Relaxed structures: Mo3CrN4

One point defect at a time was put into Mo3CrN4: Mo vacancy (site 2 of 2); Cr-on-Mo antisite (site 2 of 2). The perfect cell has 32 atoms. Its lattice was held, and the atoms relaxed.

Mo3CrN4 (P-6m2), relaxed in PBE (doubtful):
{"group": "P-6m2", "cell": {"a": 2.818, "c": 11.178}, "sites": [["Cr", "1b", 0, 0, 0.5], ["Mo", "1a", 0, 0, 0], ["Mo", "2g", 0, 0, 0.2581], ["N", "2h", "1/3", "2/3", 0.1235], ["N", "2i", "2/3", "1/3", 0.3871]]}

Mo3CrN4 (P-6m2), relaxed in r2SCAN+rVV10 (doubtful):
{"group": "P-6m2", "cell": {"a": 2.797, "c": 11.143}, "sites": [["Cr", "1b", 0, 0, 0.5], ["Mo", "1a", 0, 0, 0], ["Mo", "2g", 0, 0, 0.2583], ["N", "2h", "1/3", "2/3", 0.123], ["N", "2i", "2/3", "1/3", 0.3883]]}

A neutral Mo vacancy (site 2 of 2) in Mo3CrN4 (P-6m2), 32-atom cell, relaxed in PBE (doubtful):
{"group": "P3m1", "cell": {"a": 5.635, "c": 11.178}, "sites": [["Cr", "1a", 0, 0, 0.491], ["Cr", "3d", 0.5046, 0.0092, 0.4976], ["Mo", "1a", 0, 0, 0.0079], ["Mo", "1a", 0, 0, 0.7418], ["Mo", "3d", 0.0014, 0.5007, 0.7421], ["Mo", "3d", 0.0038, 0.5019, 0.0019], ["Mo", "3d", 0.5011, 0.0022, 0.2587], ["N", "1b", "1/3", "2/3", 0.3842], ["N", "1b", "1/3", "2/3", 0.6121], ["N", "1c", "2/3", "1/3", 0.1252], ["N", "1c", "2/3", "1/3", 0.8787], ["N", "3d", 0.1664, 0.3328, 0.8787], ["N", "3d", 0.1684, 0.3367, 0.1237], ["N", "3d", 0.3339, 0.167, 0.6119], ["N", "3d", 0.3341, 0.167, 0.3857]]}

A neutral Mo vacancy (site 2 of 2) in Mo3CrN4 (P-6m2), 32-atom cell, relaxed in r2SCAN+rVV10 (doubtful):
{"group": "P3m1", "cell": {"a": 5.595, "c": 11.143}, "sites": [["Cr", "1a", 0, 0, 0.491], ["Cr", "3d", 0.5045, 0.009, 0.4971], ["Mo", "1a", 0, 0, 0.0082], ["Mo", "1a", 0, 0, 0.7419], ["Mo", "3d", 0.0014, 0.5007, 0.7419], ["Mo", "3d", 0.0036, 0.5018, 0.0021], ["Mo", "3d", 0.501, 0.0021, 0.259], ["N", "1b", "1/3", "2/3", 0.3857], ["N", "1b", "1/3", "2/3", 0.6107], ["N", "1c", "2/3", "1/3", 0.125], ["N", "1c", "2/3", "1/3", 0.8792], ["N", "3d", 0.1663, 0.3326, 0.8793], ["N", "3d", 0.1682, 0.3365, 0.124], ["N", "3d", 0.3329, 0.1665, 0.386], ["N", "3d", 0.3337, 0.1668, 0.6106]]}

A neutral Cr-on-Mo antisite (site 2 of 2) in Mo3CrN4 (P-6m2), 32-atom cell, spin-polarized, relaxed in PBE (doubtful):
{"group": "P3m1", "cell": {"a": 5.635, "c": 11.178}, "sites": [["Cr", "1a", 0, 0, 0.261], ["Cr", "1a", 0, 0, 0.4965], ["Cr", "3d", 0.5006, 0.0013, 0.4986], ["Mo", "1a", 0, 0, 0.0037], ["Mo", "1a", 0, 0, 0.7422], ["Mo", "3d", 0.001, 0.5005, 0.2579], ["Mo", "3d", 0.0013, 0.5007, 0.0014], ["Mo", "3d", 0.5004, 0.0007, 0.7418], ["N", "1b", "1/3", "2/3", 0.3876], ["N", "1b", "1/3", "2/3", 0.6133], ["N", "1c", "2/3", "1/3", 0.1245], ["N", "1c", "2/3", "1/3", 0.8776], ["N", "3d", 0.1652, 0.3305, 0.1263], ["N", "3d", 0.1666, 0.3331, 0.8779], ["N", "3d", 0.3277, 0.1638, 0.3828], ["N", "3d", 0.3332, 0.1666, 0.6112]]}
